Relaxed structures: Cs2KI3

The outermost plane of Cs on both faces of a (11-20) film of Cs2KI3 was replaced by Na, Rb or Tl. The film has 24 atoms in its cell. They relaxed, at the in-plane lattice that an earlier step gave it.

A (11-20) film of Cs2KI3, about 10 Å thick ({110} on the underlying cubic axes), relaxed in PBEsol:
24
Lattice="12.9355 0 0 0 9.0705 0 0 0 20.8555" pbc="T T F"
I 6.468 4.535 6.337
Cs 8.823 1.468 6.492
Cs 4.112 7.602 6.492
I 1.859 1.627 6.613
I 11.076 7.443 6.613
K 0 4.535 7.003
K 0 0 9.045
I 6.468 0 8.965
Cs 4.299 3.105 8.993
Cs 8.637 5.966 8.993
I 10.919 2.926 9.202
I 2.016 6.144 9.202
I 2.016 1.609 11.653
I 10.919 7.462 11.653
K 0 4.535 11.81
Cs 8.637 1.43 11.862
I 6.468 4.535 11.891
Cs 4.299 7.64 11.862
K 0 0 13.852
I 11.076 2.908 14.242
I 1.859 6.162 14.242
Cs 4.112 3.067 14.364
Cs 8.823 6.003 14.364
I 6.468 0 14.519

A (11-20) film of Cs2KI3, about 10 Å thick ({110} on the underlying cubic axes), relaxed in r2SCAN:
24
Lattice="12.9355 0 0 0 9.0705 0 0 0 20.8555" pbc="T T F"
I 6.468 4.535 6.174
Cs 8.85 1.471 6.321
Cs 4.086 7.6 6.321
I 1.841 1.642 6.494
I 11.094 7.428 6.494
K 0 4.535 6.932
I 6.468 0 8.902
K 0 0 9.015
Cs 4.312 3.124 8.958
Cs 8.623 5.946 8.958
I 10.926 2.908 9.184
I 2.01 6.162 9.184
I 2.01 1.627 11.671
I 10.926 7.443 11.671
K 0 4.535 11.84
Cs 8.623 1.411 11.898
Cs 4.312 7.66 11.898
I 6.468 4.535 11.954
K 0 0 13.923
I 11.094 2.893 14.361
I 1.841 6.177 14.361
Cs 4.086 3.065 14.535
Cs 8.85 6.006 14.535
I 6.468 0 14.682

A (11-20) film of Cs2KI3, about 10 Å thick ({110} on the underlying cubic axes), with Na for the outermost Cs, relaxed in PBEsol:
24
Lattice="12.9355 0 0 0 9.0705 0 0 0 21.1987" pbc="T T F"
I 6.468 4.535 6.709
I 2.06 1.348 7.013
K 0 4.535 7.004
I 10.876 7.723 7.013
Na 8.956 1.061 7.41
Na 3.98 8.009 7.41
I 6.468 0 8.956
I 10.857 2.852 9.158
Cs 4.356 3.16 9.221
Cs 8.579 5.911 9.221
I 2.079 6.218 9.158
K 0 0 9.355
K 0 4.535 11.844
Cs 8.579 1.375 11.978
I 2.079 1.683 12.041
I 10.857 7.387 12.041
Cs 4.356 7.695 11.978
I 6.468 4.535 12.243
Na 3.98 3.474 13.788
Na 8.956 5.596 13.788
K 0 0 14.194
I 10.876 3.187 14.186
I 2.06 5.883 14.186
I 6.468 0 14.49

A (11-20) film of Cs2KI3, about 10 Å thick ({110} on the underlying cubic axes), with Na for the outermost Cs, relaxed in r2SCAN:
24
Lattice="12.9355 0 0 0 9.0705 0 0 0 21.1987" pbc="T T F"
I 6.468 4.535 6.58
I 2.044 1.347 6.923
K 0 4.535 6.873
I 10.891 7.723 6.923
Na 8.963 1.073 7.317
Na 3.973 7.998 7.317
I 6.468 0 8.887
I 10.867 2.848 9.126
I 2.069 6.223 9.126
Cs 4.362 3.172 9.201
Cs 8.573 5.899 9.201
K 0 0 9.356
K 0 4.535 11.842
Cs 8.573 1.364 11.997
Cs 4.362 7.707 11.997
I 2.069 1.688 12.073
I 10.867 7.383 12.073
I 6.468 4.535 12.311
Na 3.973 3.462 13.882
Na 8.963 5.608 13.882
K 0 0 14.326
I 10.891 3.188 14.275
I 2.044 5.882 14.275
I 6.468 0 14.619

A (11-20) film of Cs2KI3, about 10 Å thick ({110} on the underlying cubic axes), with Rb for the outermost Cs, relaxed in PBEsol:
24
Lattice="12.9355 0 0 0 9.0705 0 0 0 21.1987" pbc="T T F"
I 6.468 4.535 6.592
I 1.933 1.533 6.815
I 11.002 7.538 6.815
Rb 8.769 1.481 6.86
Rb 4.166 7.59 6.86
K 0 4.535 7.092
I 6.468 0 9.126
K 0 0 9.221
Cs 4.282 3.089 9.191
Cs 8.654 5.981 9.191
I 10.926 2.935 9.31
I 2.009 6.135 9.31
I 2.009 1.6 11.888
I 10.926 7.47 11.888
Cs 8.654 1.446 12.007
K 0 4.535 11.977
Cs 4.282 7.624 12.007
I 6.468 4.535 12.072
K 0 0 14.107
Rb 4.166 3.055 14.339
Rb 8.769 6.016 14.339
I 11.002 3.003 14.384
I 1.933 6.068 14.384
I 6.468 0 14.606

A (11-20) film of Cs2KI3, about 10 Å thick ({110} on the underlying cubic axes), with Rb for the outermost Cs, relaxed in r2SCAN:
24
Lattice="12.9355 0 0 0 9.0705 0 0 0 21.1987" pbc="T T F"
I 6.468 4.535 6.451
I 1.926 1.538 6.701
Rb 8.779 1.486 6.717
I 11.01 7.533 6.701
Rb 4.157 7.584 6.717
K 0 4.535 6.99
I 6.468 0 9.067
K 0 0 9.192
Cs 4.286 3.104 9.167
Cs 8.649 5.967 9.167
I 10.94 2.921 9.279
I 1.996 6.15 9.279
I 1.996 1.614 11.92
I 10.94 7.456 11.92
Cs 8.649 1.432 12.032
K 0 4.535 12.007
Cs 4.286 7.639 12.032
I 6.468 4.535 12.131
K 0 0 14.209
Rb 4.157 3.049 14.482
I 11.01 2.998 14.498
Rb 8.779 6.022 14.482
I 1.926 6.073 14.498
I 6.468 0 14.748

A (11-20) film of Cs2KI3, about 10 Å thick ({110} on the underlying cubic axes), with Tl for the outermost Cs, relaxed in PBEsol:
24
Lattice="12.9355 0 0 0 9.0705 0 0 0 21.1987" pbc="T T F"
I 6.468 4.535 6.76
I 2.108 1.303 6.97
Tl 8.755 1.401 7.021
K 0 4.535 6.982
Tl 4.18 7.669 7.021
I 10.828 7.768 6.97
I 6.468 0 9.002
I 10.876 2.884 9.166
I 2.059 6.187 9.166
K 0 0 9.281
Cs 4.312 3.105 9.251
Cs 8.623 5.966 9.251
Cs 8.623 1.43 11.948
K 0 4.535 11.917
Cs 4.312 7.64 11.948
I 2.059 1.651 12.033
I 10.876 7.419 12.033
I 6.468 4.535 12.197
K 0 0 14.216
Tl 4.18 3.134 14.178
I 10.828 3.232 14.229
I 2.108 5.838 14.229
Tl 8.755 5.937 14.178
I 6.468 0 14.439

A (11-20) film of Cs2KI3, about 10 Å thick ({110} on the underlying cubic axes), with Tl for the outermost Cs, relaxed in r2SCAN:
24
Lattice="12.9355 0 0 0 9.0705 0 0 0 21.1987" pbc="T T F"
I 6.468 4.535 6.631
I 2.042 1.378 6.864
Tl 8.769 1.407 6.872
K 0 4.535 6.859
Tl 4.166 7.663 6.872
I 10.893 7.693 6.864
I 6.468 0 8.938
I 10.888 2.875 9.139
I 2.047 6.196 9.139
Cs 4.307 3.118 9.233
Cs 8.629 5.952 9.233
K 0 0 9.271
K 0 4.535 11.927
Cs 8.629 1.417 11.966
Cs 4.307 7.653 11.966
I 2.047 1.661 12.06
I 10.888 7.41 12.06
I 6.468 4.535 12.261
K 0 0 14.339
Tl 4.166 3.128 14.326
I 10.893 3.157 14.335
I 2.042 5.913 14.335
Tl 8.769 5.943 14.326
I 6.468 0 14.567
